Computed properties of YLuBiO2 (Cmme)

This crystal was modelled from Y2BiO2 (I4/mmm) by making a 2 + 2 superlattice of Y and Lu (110) planes.

How was it computed?
r2SCAN: meta-GGA DFT (VASP), gave the structure
PBEsol: plane-wave DFT (VASP), relaxed for itself

Computing times, on virtual CPUs of a shared Intel Xeon server
Method | k-points | One run
r2SCAN (VASP) | 6×6×3 | 4.5 min on 16 CPUs
PBEsol (VASP) | 6×6×3 | 4.1 min on 12 CPUs
HSE06 (VASP) | 6×6×4 | 7.4 h on 16 CPUs
One run is the wall time to compute the 20-atom cell from scratch, at fixed geometry with those k-points, plus any analysis of its bands, orbitals and charges, which differs between methods. HSE06 (VASP) takes its exact exchange from every second k-point along each axis.

In a related crystal, the reflectance at 589 nm and refractive index at 589 nm still moved on a denser k-mesh. Optical values are for the mean permittivity over polarisations, from direct transitions, broadened by 0.1 eV or more, and lack excitons, local fields and phonons. They have a k-mesh of their own (8×8×4), which can leave them a few per cent off. Free electrons have Gaussian fillings of 0.2 eV here, and an assumed damping of 0.1 eV. In tests on transparent crystals, the index at 589 nm was typically 11% too high in PBEsol and 6% too high in r2SCAN. In tests on known metals, the reflectance of orange or red light was typically 5 points off, but up to 30 in coloured ones such as copper and gold. In tests on known crystals, the index and extinction at 193 nm were typically 0.1 off, and at times 0.6. The density of states is a broadened average over interpolated bands, and can be 20% or more from the value at the Fermi level itself.

Where are the atoms?
The crystal is orthorhombic (Cmme). Its primitive cell in extended XYZ format, in Å:
20
Lattice="5.4169 0 0 -2.7085 6.6775 0 0 0 10.8559" pbc="T T T"
O 1.354 3.339 1.357
O 1.354 3.339 6.785
O -1.354 3.339 4.048
O -1.354 3.339 9.522
O -1.354 3.339 1.357
O -1.354 3.339 6.785
O 1.354 3.339 4.048
O 1.354 3.339 9.522
Lu 0 4.402 0.006
Lu 2.708 4.402 2.708
Lu 2.708 2.276 0.006
Lu 0 2.276 2.708
Y 0 4.458 5.421
Y 2.708 4.458 8.149
Y 2.708 2.22 5.421
Y 0 2.22 8.149
Bi 0 0 0.184
Bi 0 0 5.255
Bi 2.708 0 2.53
Bi 2.708 0 8.314

What does the calculation predict?
Property | r2SCAN | PBEsol
Formation energy (eV/atom) | −2.942 | −2.749
Volume per atom (Å³) | 19.63 | 19.15
Reflectance at 589 nm (%) | 5.9 | 11.6
Refractive index at 589 nm | 1.37 | 2.01
Extinction coefficient at 193 nm | 1.52 | 1.52
Density of states within 0.4 eV of E_F (states/eV per atom) | 0.08 | 0.09

It has no band gap in r2SCAN, and the states at the Fermi level are mainly Bi p. It has none in HSE06 either.